Orthorhombic InAu2Al2P5 from first principles

This crystal was built from InGa2Al2P5 (I-4m2; itself made from GaP by substitution) by rearranging the Al and In atoms into a pattern of space group C2221, then replacing Ga by Au.

r2SCAN: meta-GGA DFT (VASP), gave the structure
PBEsol: plane-wave DFT (VASP), relaxed for itself
SevenNet-0: machine-learned potential, relaxed for itself

Computing times, on virtual CPUs of a shared Intel Xeon server
Method | k-points | One run
r2SCAN (VASP) | 6×6×6 | 3.8 min on 16 CPUs
PBEsol (VASP) | 6×6×6 | 3.9 min on 12 CPUs
HSE12s (VASP) | 3×3×3 | 14 min on 16 CPUs
HSE06 (VASP) | 3×3×3 | 20 min on 16 CPUs
SevenNet-0 | n/a | under 1 s on 1 CPU
One run is the wall time to compute the 20-atom cell from scratch, at fixed geometry with those k-points, plus any analysis of its bands, orbitals and charges, which differs between methods.

The formation energy's elemental references include orthorhombic P. The density of states is a broadened average over interpolated bands, and can be 20% or more from the value at the Fermi level itself.

data_InAu2Al2P5
_symmetry_space_group_name_H-M 'C2221'
_symmetry_Int_Tables_number 20
_cell_length_a 5.491
_cell_length_b 28.733
_cell_length_c 5.484
_cell_angle_alpha 90
_cell_angle_beta 90
_cell_angle_gamma 90
loop_
_atom_site_label
_atom_site_fract_x
_atom_site_fract_y
_atom_site_fract_z
Al1 0 0.4493 0.25
In1 0 0.0516 0.25
P1 0.2473 0.7027 0.001
P2 0.2384 0.3976 0.483
P3 0.7249 0 0
Au1 0 0.6509 0.25
Au2 0 0.1528 0.75
Al2 0 0.2497 0.25

Property | Method and value
Formation energy (eV/atom) | r2SCAN gives −0.190, PBEsol gives −0.106, SevenNet-0 gives −0.235
Volume per atom (Å³) | r2SCAN gives 21.63, PBEsol gives 21.42, SevenNet-0 gives 22.22
Bulk modulus (GPa) | SevenNet-0 gives 81
Density of states within 0.4 eV of E_F (states/eV per atom) | r2SCAN gives 0.38, PBEsol gives 0.39

It has no band gap in r2SCAN.

At 0 K, SevenNet-0 finds no imaginary vibration in a supercell of 80 atoms.